Trigonal Ga5N3P2 from first principles

This crystal was derived from In5N3P2 (R3m; itself made from InN by substitution) by replacing In by Ga.

How was it computed?
The geometry is from r2SCAN (our DFT code, 500 eV cutoff) under symmetry constraints. Values from the hybrid HSE06 (our DFT code), PBEsol (our DFT code) and the machine-learned potential PET-MAD-S 1.6 follow a separate relaxation.

Computing times, on virtual CPUs of a shared AMD EPYC server
Method | k-points | One run
r2SCAN (our DFT code) | 11×11×11 | 3.4 min on 1 CPU
PBEsol (our DFT code) | 11×11×11 | 2.1 min on 1 CPU
TM (VASP) | 11×11×11 | not given
r2SCAN+SOC (our DFT code) | 11×11×11 | 14 min on 16 CPUs
HSE06 (our DFT code) | 10×10×10 | 81 s on 16 CPUs
HISS (our DFT code) | 10×10×10 | 81 s on 16 CPUs
PET-MAD-S 1.6 | n/a | under 1 s on 1 CPU
One run is the wall time to compute the 10-atom cell from scratch, at fixed geometry with those k-points, plus any analysis of its bands, orbitals and charges, which differs between methods.

The formation energy's elemental references include orthorhombic P. HSE06 tends to make a metal's bands too wide and its moments too large, so a GGA is often nearer to measurement. The density of states is a broadened average over interpolated bands, and can be 20% or more from the value at the Fermi level itself.

What does the calculation predict?
Formation energy (eV/atom): r2SCAN gives −0.331, HSE06 gives −0.261, PBEsol gives −0.271, PET-MAD-S 1.6 gives −0.358
Volume per atom (Å³): r2SCAN gives 14.64, HSE06 gives 14.66, PBEsol gives 14.58, PET-MAD-S 1.6 gives 14.60
Bulk modulus (GPa): PET-MAD-S 1.6 gives 127
Density of states at E_F (states/eV per atom): r2SCAN gives 0.04, HSE06 gives 0.03, PBEsol gives 0.05
Highest phonon at Γ (cm⁻¹): r2SCAN gives 655, PBEsol gives 635, PET-MAD-S 1.6 gives 668

It has no band gap in r2SCAN. It has none in HSE06 or HISS either.

What is known of its stability?
At 0 K, r2SCAN finds no imaginary vibration at the zone centre.

Where are the atoms?
The crystal is trigonal (R3m). Its primitive cell in extended XYZ format, in Å:
10
Lattice="1.7229 2.9841 0 -1.7229 2.9841 0 0 -1.9894 14.2391" pbc="T T T"
N 0 3.979 12.443
N 0 3.979 3.238
N 0 1.989 0.722
P 0 1.989 9.522
P 0 0 6.204
Ga 0 0 0.153
Ga 0 1.989 11.872
Ga 0 0 8.513
Ga 0 3.979 5.183
Ga 0 1.989 2.667